Relaxed structures: TaNb6C2N5

The amount of Pb in TaNb6C2N5 was varied, by putting it in place of one Nb atom (site 1 of 3) in cells of 42 and 14 atoms. In each cell the atoms and the lattice relaxed.

TaNb6C2N5 (P-6m2), relaxed in PBEsol:
{"group": "P-6m2", "cell": {"a": 2.959, "c": 19.958}, "sites": [["C", "2h", "1/3", "2/3", 0.2855], ["N", "1c", "1/3", "2/3", 0], ["N", "2h", "1/3", "2/3", 0.141], ["N", "2h", "1/3", "2/3", 0.4305], ["Nb", "2i", "2/3", "1/3", 0.0713], ["Nb", "2i", "2/3", "1/3", 0.2146], ["Nb", "2i", "2/3", "1/3", 0.3564], ["Ta", "1f", "2/3", "1/3", 0.5]]}

TaNb6C2N5 (P-6m2), relaxed in HSE06:
{"group": "P-6m2", "cell": {"a": 2.963, "c": 19.965}, "sites": [["C", "2h", "1/3", "2/3", 0.2854], ["N", "1c", "1/3", "2/3", 0], ["N", "2h", "1/3", "2/3", 0.1412], ["N", "2h", "1/3", "2/3", 0.4301], ["Nb", "2i", "2/3", "1/3", 0.0713], ["Nb", "2i", "2/3", "1/3", 0.2148], ["Nb", "2i", "2/3", "1/3", 0.356], ["Ta", "1f", "2/3", "1/3", 0.5]]}

Pb substituting for Nb (site 1 of 3) in TaNb6C2N5 (P-6m2), 5.56% Pb, relaxed in r2SCAN:
{"group": "P31m", "cell": {"a": 5.194, "c": 20.172}, "sites": [["C", "3c", 0, 0.3335, 0.7152], ["C", "3c", 0, 0.3698, 0.2806], ["N", "3c", 0, 0.3297, 0.571], ["N", "3c", 0, 0.3305, 0.1387], ["N", "3c", 0, 0.3334, 0.9991], ["N", "3c", 0, 0.3335, 0.859], ["N", "3c", 0, 0.365, 0.4372], ["Nb", "1a", 0, 0, 0.0699], ["Nb", "1a", 0, 0, 0.2107], ["Nb", "1a", 0, 0, 0.6447], ["Nb", "1a", 0, 0, 0.7854], ["Nb", "1a", 0, 0, 0.928], ["Nb", "2b", "1/3", "2/3", 0.07], ["Nb", "2b", "1/3", "2/3", 0.2136], ["Nb", "2b", "1/3", "2/3", 0.3576], ["Nb", "2b", "1/3", "2/3", 0.6453], ["Nb", "2b", "1/3", "2/3", 0.7855], ["Nb", "2b", "1/3", "2/3", 0.9281], ["Pb", "1a", 0, 0, 0.352], ["Ta", "1a", 0, 0, 0.5007], ["Ta", "2b", "1/3", "2/3", 0.5028]]}

Pb substituting for Nb (site 1 of 3) in TaNb6C2N5 (P-6m2), 5.56% Pb, relaxed in PBEsol:
{"group": "P31m", "cell": {"a": 5.159, "c": 20.05}, "sites": [["C", "3c", 0, 0.3334, 0.7154], ["C", "3c", 0, 0.3702, 0.2807], ["N", "3c", 0, 0.3297, 0.5714], ["N", "3c", 0, 0.3308, 0.1387], ["N", "3c", 0, 0.3334, 0.9991], ["N", "3c", 0, 0.3335, 0.859], ["N", "3c", 0, 0.3652, 0.4369], ["Nb", "1a", 0, 0, 0.0699], ["Nb", "1a", 0, 0, 0.2106], ["Nb", "1a", 0, 0, 0.6445], ["Nb", "1a", 0, 0, 0.7857], ["Nb", "1a", 0, 0, 0.9281], ["Nb", "2b", "1/3", "2/3", 0.0699], ["Nb", "2b", "1/3", "2/3", 0.2131], ["Nb", "2b", "1/3", "2/3", 0.3577], ["Nb", "2b", "1/3", "2/3", 0.6451], ["Nb", "2b", "1/3", "2/3", 0.7858], ["Nb", "2b", "1/3", "2/3", 0.9282], ["Pb", "1a", 0, 0, 0.3518], ["Ta", "1a", 0, 0, 0.5005], ["Ta", "2b", "1/3", "2/3", 0.503]]}

Pb substituting for Nb (site 1 of 3) in TaNb6C2N5 (P-6m2), 5.56% Pb, relaxed in HSE06:
{"group": "P31m", "cell": {"a": 5.164, "c": 20.046}, "sites": [["C", "3c", 0, 0.6298, 0.7191], ["C", "3c", 0, 0.6666, 0.2847], ["N", "3c", 0, 0.6349, 0.5635], ["N", "3c", 0, 0.6665, 0.0009], ["N", "3c", 0, 0.6666, 0.1412], ["N", "3c", 0, 0.6702, 0.8609], ["N", "3c", 0, 0.6702, 0.4288], ["Nb", "1a", 0, 0, 0.072], ["Nb", "1a", 0, 0, 0.2145], ["Nb", "1a", 0, 0, 0.3552], ["Nb", "1a", 0, 0, 0.789], ["Nb", "1a", 0, 0, 0.9301], ["Nb", "2b", "1/3", "2/3", 0.0719], ["Nb", "2b", "1/3", "2/3", 0.2145], ["Nb", "2b", "1/3", "2/3", 0.3546], ["Nb", "2b", "1/3", "2/3", 0.6425], ["Nb", "2b", "1/3", "2/3", 0.7864], ["Nb", "2b", "1/3", "2/3", 0.93], ["Pb", "1a", 0, 0, 0.6482], ["Ta", "1a", 0, 0, 0.4997], ["Ta", "2b", "1/3", "2/3", 0.4972]]}

Pb substituting for Nb (site 1 of 3) in TaNb6C2N5 (P-6m2), 16.7% Pb, relaxed in r2SCAN:
14
Lattice="3.0288 0 0 -1.5144 2.623 0 0 0 21.4867" pbc="T T T"
N 0 1.749 0.199
Nb 1.514 0.874 1.62
N 0 1.749 3.006
Nb 1.514 0.874 4.489
C 0 1.749 5.894
Nb 1.514 0.874 7.309
N 0 1.749 8.759
Ta 1.514 0.874 10.249
N 0 1.749 11.287
Pb 1.514 0.874 14.188
C 0 1.749 16.181
Nb 1.514 0.874 17.341
N 0 1.749 18.89
Nb 1.514 0.874 20.252

Pb substituting for Nb (site 1 of 3) in TaNb6C2N5 (P-6m2), 16.7% Pb, relaxed in PBEsol:
14
Lattice="3.0082 0 0 -1.5041 2.6052 0 0 0 21.2315" pbc="T T T"
N 0 1.737 0.184
Nb 1.504 0.868 1.596
N 0 1.737 2.975
Nb 1.504 0.868 4.442
C 0 1.737 5.843
Nb 1.504 0.868 7.255
N 0 1.737 8.681
Ta 1.504 0.868 10.163
N 0 1.737 11.222
Pb 1.504 0.868 13.966
C 0 1.737 15.937
Nb 1.504 0.868 17.108
N 0 1.737 18.641
Nb 1.504 0.868 19.993

Pb substituting for Nb (site 1 of 3) in TaNb6C2N5 (P-6m2), 16.7% Pb, relaxed in HSE06:
14
Lattice="3.0135 0 0 -1.5067 2.6097 0 0 0 21.4916" pbc="T T T"
N 0 1.74 0.211
Nb 1.507 0.87 1.622
N 0 1.74 3.004
Nb 1.507 0.87 4.473
C 0 1.74 5.872
Nb 1.507 0.87 7.276
N 0 1.74 8.713
Ta 1.507 0.87 10.205
N 0 1.74 11.231
Pb 1.507 0.87 14.297
C 0 1.74 16.212
Nb 1.507 0.87 17.388
N 0 1.74 18.915
Nb 1.507 0.87 20.277
